Relaxed structures: In2AlAs3

One point defect at a time was put into In2AlAs3: As vacancy (next to 2 Al and 2 In); In vacancy; In interstitial. The perfect cell has 30 atoms. Its lattice was held, and the atoms relaxed.

A neutral In vacancy in In2AlAs3 (I-4m2), 30-atom cell, spin-polarized, relaxed in PBE (VASP):
29
Lattice="8.5268 -4.2634 0 -4.2634 -8.5268 0 -2.1317 6.3951 -9.0461" pbc="T T T"
As -4.263 -2.132 -7.705
As -0.017 -2.119 -7.727
As 4.228 -2.146 -7.682
As 0.035 2.146 -7.682
As 4.28 2.119 -7.727
In 2.125 -6.28 -6.061
In -2.125 -2.247 -6.061
In -2.132 2.132 -6.102
In 2.097 -2.221 -6.044
In 2.167 2.221 -6.044
As 2.201 -8.494 -4.533
As -2.201 -0.032 -4.533
As 2.132 0 -4.53
As -1.731 -4.266 -4.355
As 1.731 -4.261 -4.355
In 4.431 -8.545 -3.001
In 4.096 -4.245 -3.001
In 0.026 -8.395 -2.925
In -0.026 -0.132 -2.925
As 4.288 -10.701 -1.371
As 4.263 -6.395 -1.373
As 0.015 -6.146 -1.434
As -0.015 -2.381 -1.434
As 4.239 -2.089 -1.371
Al 2.132 -10.658 -0.028
Al -2.077 -6.385 -0.031
Al 2.108 -6.368 -0.036
Al 6.419 -6.422 -0.036
Al 2.077 -2.142 -0.031

A neutral In interstitial in In2AlAs3 (I-4m2), 30-atom cell, relaxed in PBE (VASP):
31
Lattice="8.5268 -4.2634 0 -4.2634 -8.5268 0 -2.1317 6.3951 -9.0461" pbc="T T T"
Al 0.117 -4.301 -9.041
Al 4.283 0.038 -9.041
As -3.975 -2.101 -7.891
As -0.151 2.102 -7.891
As 0.084 -2.142 -7.785
As 4.317 -2.121 -7.785
As 4.332 2.132 -7.684
In 2.483 -6.42 -6.303
In 1.916 2.156 -6.302
In 2.2 -2.131 -6.192
In -1.984 -2.126 -6.135
In -2.142 2.125 -6.135
As 2.214 -8.549 -4.551
In 0.068 -6.394 -4.576
As 2.223 -4.251 -4.597
As -2.075 -4.242 -4.551
As -2.063 -0.001 -4.574
As 2.178 -0.012 -4.596
In 4.333 -8.527 -2.954
In 4.338 -4.341 -3.012
In 0.062 0.079 -3.012
In 0.045 -8.809 -2.848
In 0.095 -3.981 -2.846
As 0.069 -6.395 -1.464
As 4.343 -10.644 -1.362
As 4.321 -6.409 -1.362
As 4.363 -2.35 -1.258
As 0.038 -1.913 -1.258
Al 2.162 -6.444 -0.107
Al -2.025 -6.346 -0.107
Al 2.2 -2.132 -0.051
